Au2AgCu2Sn2 (C2/m)

Au2AgCu2Sn2 was built from Au2AgCu2Ga2 (C2/m) by replacing Ga by Sn.

r2SCAN: meta-GGA DFT (our DFT code), gave the structure
PBEsol: plane-wave DFT (VASP), relaxed for itself
PET-OMAD-S: machine-learned potential, relaxed for itself
LDA: plane-wave DFT (our DFT code), relaxed for itself

Computing times, on virtual CPUs of a shared AMD EPYC server
Method | k-points | One run
r2SCAN (our DFT code) | 13×13×6 | 1.9 min on 2 CPUs
r2SCAN (VASP) | 13×13×6 | not given
PBEsol (VASP) | 13×13×6 | not given
LDA (our DFT code) | 13×13×6 | 89 s on 1 CPU
r2SCAN+SOC (our DFT code) | 13×13×6 | 1.8 min on 8 CPUs
HSE06 (our DFT code) | 11×11×5 | 94 s on 12 CPUs
PET-OMAD-S | n/a | under 1 s on 1 CPU
One run is the wall time to compute the 7-atom cell from scratch, at fixed geometry with those k-points, plus any analysis of its bands, orbitals and charges, which differs between methods.

An atom moved by 0.9 Å as the cell relaxed, so its bonds may not be those that it was built with. The cell's proportions changed by 67% as it relaxed. A machine-learned potential finds that this structure, once disturbed, distorts and gains at least 11 meV per atom. The density of states is a broadened average over interpolated bands, and can be 20% or more from the value at the Fermi level itself.

The crystal is monoclinic (C2/m). Its primitive cell in fractional coordinates:
a, b, c = 5.53, 5.53, 5.865 Å; α, β, γ = 100.76°, 100.76°, 46.74°
Cu 0.1154 0.1154 0.4655
Cu 0.8846 0.8846 0.5345
Sn 0.3486 0.3486 0.2554
Sn 0.6514 0.6514 0.7446
Ag 0 0 0
Au 0.3507 0.3507 0.7741
Au 0.6493 0.6493 0.2259

At 0 K, PET-OMAD-S finds it unstable, with imaginary vibration in a supercell of 56 atoms (down to 29i cm⁻¹). In r2SCAN it is unstable against its elements.

Method | Formation energy (eV/atom) | Volume per atom (Å³) | Bulk modulus (GPa) | Density of states at E_F (states/eV per atom)
r2SCAN | 0.048 | 18.27 | n/a | 0.31
PBEsol | −0.017 | 17.80 | n/a | 0.33
PET-OMAD-S | −0.018 | 17.75 | 101 | n/a
LDA | −0.002 | 17.26 | n/a | 0.31

It has no band gap in r2SCAN. It has none in HSE06 either. With 17×17×7 k-points in place of 13×13×6, r2SCAN gives a density of states at E_F of 0.34 states/eV per atom.